Relaxed structures: Fe3Ge

In Fe3Ge, a fraction x of the Ge atoms was replaced by Ga. Every composition used one cell of 8 atoms with 2 of these sites, and the atoms and the lattice relaxed.

Fe3Ge (Pm-3m), spin-polarized, relaxed in r2SCAN (VASP):
{"group": "Pm-3m", "cell": {"a": 3.664}, "sites": [["Fe", "3c", 0, 0.5, 0.5], ["Ge", "1a", 0, 0, 0]]}

Fe3Ge (Pm-3m), spin-polarized, relaxed in vdW-DF-cx (VASP):
{"group": "Pm-3m", "cell": {"a": 3.592}, "sites": [["Fe", "3c", 0, 0.5, 0.5], ["Ge", "1a", 0, 0, 0]]}

Fe3Ge (Pm-3m), spin-polarized, relaxed in r2SCAN-L (VASP):
{"group": "Pm-3m", "cell": {"a": 3.642}, "sites": [["Fe", "3c", 0, 0.5, 0.5], ["Ge", "1a", 0, 0, 0]]}

Fe6GaGe (Fm-3m), spin-polarized, relaxed in PBEsol (GPAW):
{"group": "Fm-3m", "cell": {"a": 7.218}, "sites": [["Fe", "24d", 0, 0.25, 0.25], ["Ga", "4a", 0, 0, 0], ["Ge", "4b", 0, 0, 0.5]]}

Fe6GaGe (Fm-3m), spin-polarized, relaxed in vdW-DF-cx (VASP):
{"group": "Fm-3m", "cell": {"a": 7.202}, "sites": [["Fe", "24d", 0, 0.25, 0.25], ["Ga", "4a", 0, 0, 0], ["Ge", "4b", 0, 0, 0.5]]}

Fe6GaGe (Fm-3m), spin-polarized, relaxed in r2SCAN-L (VASP):
{"group": "Fm-3m", "cell": {"a": 7.276}, "sites": [["Fe", "24d", 0, 0.25, 0.25], ["Ga", "4a", 0, 0, 0], ["Ge", "4b", 0, 0, 0.5]]}

Fe3Ga (Pm-3m), spin-polarized, relaxed in r2SCAN (VASP):
{"group": "Pm-3m", "cell": {"a": 3.641}, "sites": [["Fe", "3c", 0, 0.5, 0.5], ["Ga", "1a", 0, 0, 0]]}

Fe3Ga (Pm-3m), spin-polarized, relaxed in r2SCAN-L (VASP):
{"group": "Pm-3m", "cell": {"a": 3.642}, "sites": [["Fe", "3c", 0, 0.5, 0.5], ["Ga", "1a", 0, 0, 0]]}
